Monoclinic BaEuNi4P4 from first principles

The starting structure is that of EuFe2As2 (I4/mmm), with half of the Eu replaced by Ba and As replaced by P and Fe replaced by Ni in one ordered arrangement.

Structure relaxed by PBEsol in the program VASP. Relaxed separately: the machine-learned potential PET-OMat-S.

Computing times, on virtual CPUs of a shared server
Method | k-points | One run
PBEsol (VASP) | 9×9×5 | 8.1 min on 16 CPUs
PET-OMat-S | n/a | under 1 s on 1 CPU
One run is the wall time to compute the 10-atom cell from scratch, at fixed geometry with those k-points, plus any analysis of its bands, orbitals and charges, which differs between methods.

The density of states is a broadened average over interpolated bands, and can be 20% or more from the value at the Fermi level itself. The formation energy's elemental references include orthorhombic P. PBEsol: Without U the 4f levels lie too near the Fermi level. The spins were started parallel, and another order may lie lower. The k-mesh alone can make changes of about 3% in the density of states, so its trend here is hardly resolved.

The crystal is monoclinic, C2/m (No. 12), with a = 11.670 Å, b = 3.863 Å, c = 7.746 Å, β = 109.2°. Its sites are P 4i (0.6476, 0, 0.331), 4i (0.3490, 0, 0.180); Ni 4i (0.7491, 0, 0.128), 4i (0.2484, 0, 0.376); Ba 2a (0, 0, 0); Eu 2c (0, 0, 1/2).

Property | PBEsol | PET-OMat-S
Formation energy (eV/atom) | −0.862 | −0.801
Spin moment per atom (μB) | 0.70 | n/a
Volume per atom (Å³) | 16.48 | 17.25
Bulk modulus (GPa) | n/a | 72
Density of states at E_F (states/eV per atom) | 0.88 | n/a

It has no band gap in PBEsol, and the states at the Fermi level are mainly Ni d and Eu f.

At 0 K, PET-OMat-S finds no imaginary vibration in a supercell of 80 atoms.